Relaxed structures: TiNb2Mo3

Superlattices of TiNb2Mo3 and TaNb2Mo3 were built with (001) interfaces. Each has n planes of Ti and then n of Ta, and n was varied. Each stands free: its atoms and lattice relaxed, so the two kinds of layer share one in-plane lattice. The two pure crystals are given unstrained, in the same structure.

TaTiNb4Mo6 (Cmmm), 1 + 1 superlattice, relaxed in PBEsol (Quantum ESPRESSO):
{"group": "Cmmm", "cell": {"a": 4.493, "b": 13.512, "c": 6.36}, "sites": [["Mo", "4l", 0, 0.5, 0.2508], ["Mo", "8n", 0, 0.1669, 0.2503], ["Nb", "4i", 0, 0.3339, 0], ["Nb", "4j", 0, 0.3349, 0.5], ["Ta", "2a", 0, 0, 0], ["Ti", "2d", 0, 0, 0.5]]}

TaTiNb4Mo6 (Cmmm), 2 + 2 superlattice, relaxed in r2SCAN (VASP):
{"group": "Cmmm", "cell": {"a": 4.541, "b": 13.621, "c": 12.83}, "sites": [["Mo", "2b", 0, 0.5, 0], ["Mo", "2c", 0, 0.5, 0.5], ["Mo", "4i", 0, 0.1669, 0], ["Mo", "4j", 0, 0.1672, 0.5], ["Mo", "4l", 0, 0.5, 0.2507], ["Mo", "8n", 0, 0.1671, 0.2508], ["Nb", "8n", 0, 0.3342, 0.1254], ["Nb", "8n", 0, 0.3349, 0.3754], ["Ta", "4k", 0, 0, 0.1261], ["Ti", "4k", 0, 0, 0.3761]]}

TaTiNb4Mo6 (Cmmm), 2 + 2 superlattice, relaxed in PBEsol (Quantum ESPRESSO):
{"group": "Cmmm", "cell": {"a": 4.503, "b": 13.492, "c": 12.723}, "sites": [["Mo", "2b", 0, 0.5, 0], ["Mo", "2c", 0, 0.5, 0.5], ["Mo", "4i", 0, 0.1669, 0], ["Mo", "4j", 0, 0.1668, 0.5], ["Mo", "4l", 0, 0.5, 0.251], ["Mo", "8n", 0, 0.1669, 0.2509], ["Nb", "8n", 0, 0.3341, 0.1254], ["Nb", "8n", 0, 0.3348, 0.3754], ["Ta", "4k", 0, 0, 0.1261], ["Ti", "4k", 0, 0, 0.376]]}

TaNb2Mo3 (Cmmm), relaxed in r2SCAN (VASP):
{"group": "Cmmm", "cell": {"a": 4.553, "b": 13.658, "c": 3.22}, "sites": [["Mo", "2c", 0, 0.5, 0.5], ["Mo", "4j", 0, 0.167, 0.5], ["Nb", "4i", 0, 0.3339, 0], ["Ta", "2a", 0, 0, 0]]}

TaNb2Mo3 (Cmmm), relaxed in PBEsol (Quantum ESPRESSO):
{"group": "Cmmm", "cell": {"a": 4.511, "b": 13.553, "c": 3.193}, "sites": [["Mo", "2c", 0, 0.5, 0.5], ["Mo", "4j", 0, 0.167, 0.5], ["Nb", "4i", 0, 0.3338, 0], ["Ta", "2a", 0, 0, 0]]}
